Computed properties of HfTiPt2W2 (Imm2)

This crystal was built from HfTiNi4 (F-43m) by replacing 50% of the Ni by W in an ordered pattern, then replacing Ni by Pt.

Structure relaxed by r2SCAN in our DFT code. Relaxed separately: the hybrid HSE06 (our DFT code), PBEsol (our DFT code) and the machine-learned potential PET-OMat-S.

Computing times, on virtual CPUs of a shared AMD EPYC server
Method | k-points | One run
r2SCAN (our DFT code) | 9×9×9 | 2.1 min on 1 CPU
r2SCAN (VASP) | 9×9×9 | not given
PBEsol (our DFT code) | 9×9×9 | 92 s on 1 CPU
TASK (VASP) | 9×9×9 | not given
r2SCAN+rVV10 (our DFT code) | 9×9×9 | 77 s on 1 CPU
HSE03 (our DFT code) | 7×7×7 | 76 s on 6 CPUs
HSE06 (our DFT code) | 7×7×7 | 62 s on 6 CPUs
PET-OMat-S | n/a | under 1 s on 1 CPU
One run is the wall time to compute the 6-atom cell from scratch, at fixed geometry with those k-points, plus any analysis of its bands, orbitals and charges, which differs between methods.

HSE06 tends to make a metal's bands too wide and its moments too large, so a GGA is often nearer to measurement. The density of states is a broadened average over interpolated bands, and can be 20% or more from the value at the Fermi level itself.

The crystal is orthorhombic (Imm2). Its primitive cell in POSCAR format:
HfTiPt2W2
1.0
0 3.5852 3.5852
3.8526 -0.0732 3.6584
3.8526 3.6584 -0.0732
Ti Pt W Hf
1 2 2 1
Direct
0.7677 0.7323 0.7323
0.3692 0.8771 0.3845
0.3692 0.3845 0.8771
0.3752 0.3764 0.3764
0.8721 0.3764 0.3764
0.9966 0.0034 0.0034

Property | r2SCAN | HSE06 | PBEsol | PET-OMat-S
Formation energy (eV/atom) | −0.337 | −0.335 | −0.327 | −0.347
Volume per atom (Å³) | 17.18 | 17.10 | 16.91 | 17.38
Bulk modulus (GPa) | n/a | 226 | n/a | 207
Density of states at E_F (states/eV per atom) | 0.96 | 0.60 | 1.05 | n/a
Shear modulus (GPa) | n/a | 83 | n/a | 84
Debye temperature from elasticity (K) | n/a | 297 | n/a | 298
Highest phonon at Γ (cm⁻¹) | 256 | 257 | 261 | 255

It has no band gap in r2SCAN. It has none in HSE03 or HSE06 either.

At 0 K, r2SCAN finds no imaginary vibration at the zone centre, though PBEsol finds a vibration that is very soft or unstable.